Monoclinic Hf2MoO6 from first principles

This crystal was derived from Zr2MoO6 (P-1) by replacing Zr by Hf.

Method
VASP relaxed the cell in r2SCAN, with PBE PAW potentials (O, Mo_sv, Hf_pv), a 520 eV cutoff, Gaussian smearing of 0.02 eV. A copy was also relaxed with PBEsol (VASP).

Computing times, on virtual CPUs of a shared AMD EPYC server
Method | k-points | One run
r2SCAN (VASP) | 7×6×7 | not given
PBEsol (VASP) | 7×6×7 | not given
MS0 (VASP) | 7×6×7 | not given
HSE06 (VASP) | 4×3×4 | not given
PBEsol+DMFT (w2dynamics) | 10×10×10 | 25 min on 8 CPUs
One run is the wall time to compute the 9-atom cell from scratch, at fixed geometry with those k-points, plus any analysis of its bands, orbitals and charges, which differs between methods. DMFT's k-points and times are for primitive cells, which can have fewer atoms, and one run covers its bands and all the iterations of its loop.

r2SCAN often misses the gap of magnetic compounds like this one. Optical values are for the mean permittivity over polarisations, from direct transitions, broadened by 0.1 eV or more, and lack excitons, local fields and phonons. They have a k-mesh of their own (10×8×10), which can leave them a few per cent off. In tests on transparent crystals, the index at 589 nm was typically 11% too high in PBEsol and 6% too high in r2SCAN. Where d or f shells are partly filled, semilocal DFT can put their empty levels several eV too low, or make an insulator a metal, and the spectrum is then far off. In tests on known crystals, the index and extinction at 193 nm were typically 0.1 off, and at times 0.6. The spins were started parallel, and another order may lie lower.

Structure
Monoclinic, C2/m (No. 12), with a = 15.427 Å, b = 3.300 Å, c = 4.037 Å, β = 104.9°
O 4i (0.1054, 0, 0.792), 4i (0.7315, 0, 0.244), 4i (0.5581, 0, 0.268)
Hf 4i (0.3279, 0, 0.329)
Mo 2a (0, 0, 0)

Hf has 7 O at 2.07 to 2.26 Å; Mo has 6 O at 2.01 to 2.05 Å.

Properties
Property | r2SCAN | PBEsol
Formation energy (eV/atom) | −3.215 | −2.989
Spin moment per atom (μB) | 0.22 | 0.22
Volume per atom (Å³) | 11.03 | 10.90
Reflectance at 589 nm (%) | 16.7 | 20.9
Refractive index at 589 nm | 2.38 | 2.66
Extinction coefficient at 193 nm | 0.79 | 1.01

It has no band gap in r2SCAN. Dynamical mean-field theory (PBEsol+DMFT in w2dynamics; U = 3.7 eV and J = 0.53 eV on Mo d; a static U of 8 eV on O p) describes the paramagnet at 600 K. Such results depend on U and J, and some true Mott insulators stay metals. The paramagnet is a bad metal, in which d electrons of Mo scatter too strongly to form quasiparticles, so it has no mass enhancement. It has unscreened d moments of up to 1.8 μB.